Trigonal WRe2S5Te from first principles

WRe2S5Te was derived from WMo2S5Te (P3m1; itself made from MoS2 by substitution) by replacing Mo by Ta, then replacing Ta by Re.

Method
Our DFT code relaxed the cell in r2SCAN+D3(BJ), with our DFT code's soft PAW datasets, plane waves to 500 eV, Gaussian smearing of 0.1 eV. A copy was also relaxed with the hybrid HSE06+D3(BJ) (our DFT code).

Computing times, on virtual CPUs of a shared AMD EPYC server
Method | k-points | One run
r2SCAN+D3(BJ) (our DFT code) | 11×11×2 | 2.2 min on 1 CPU
r2SCAN+D3(BJ)+SOC (VASP) | 11×11×2 | not given
r2SCAN+rVV10 (VASP) | 11×11×2 | not given
HSE06+D3(BJ) (our DFT code) | 10×10×2 | 92 s on 8 CPUs
One run is the wall time to compute the 9-atom cell from scratch, at fixed geometry with those k-points, plus any analysis of its bands, orbitals and charges, which differs between methods.

A machine-learned potential finds that this structure, once disturbed, distorts and gains at least 22 meV per atom. r2SCAN+D3(BJ) tends to overstate a metal's moments. The formation energy's elemental references include the S8 molecule. HSE06+D3(BJ) (our DFT code): In tests on layered crystals, this functional made a layer's own lattice about 1% too small, and put the layers about 3% too close. HSE06+D3(BJ) tends to make a metal's bands too wide and its moments too large, so a GGA is often nearer to measurement. Bulk WRe2S5Te was computed with parallel spins. At its relaxed geometry under rVV10, one antiparallel start ends within 15 meV per magnetic atom, so the true order is left open. That test may not hold for r2SCAN+D3(BJ), which finds much larger moments.

Structure
The crystal is trigonal (P3m1). Its primitive cell in extended XYZ format, in Å:
9
Lattice="-1.6092 -2.7872 0 3.2184 0 0 0 0 18.8861" pbc="T T T"
S 0 0 14.363
S 0 -1.858 17.401
S 0 -1.858 1.602
S 1.609 -0.929 4.635
S 1.609 -0.929 7.618
Re 0 -1.858 6.118
Re 1.609 -0.929 12.928
Te 0 0 10.858
W 0 0 0.06

Properties
Method | Formation energy (eV/atom) | Spin moment per atom (μB) | Volume per atom (Å³)
r2SCAN+D3(BJ) | −0.501 | 0.12 | 18.82
HSE06+D3(BJ) | −0.522 | 0.10 | 17.44

It has no band gap in r2SCAN+D3(BJ), and the states at the Fermi level are mainly Re d. It has none in HSE06+D3(BJ) either. With 15×15×3 k-points in place of 11×11×2, r2SCAN+D3(BJ) gives a spin moment per atom of 0.09 μB.

Stability
At 0 K, r2SCAN+D3(BJ) finds no imaginary vibration at the zone centre.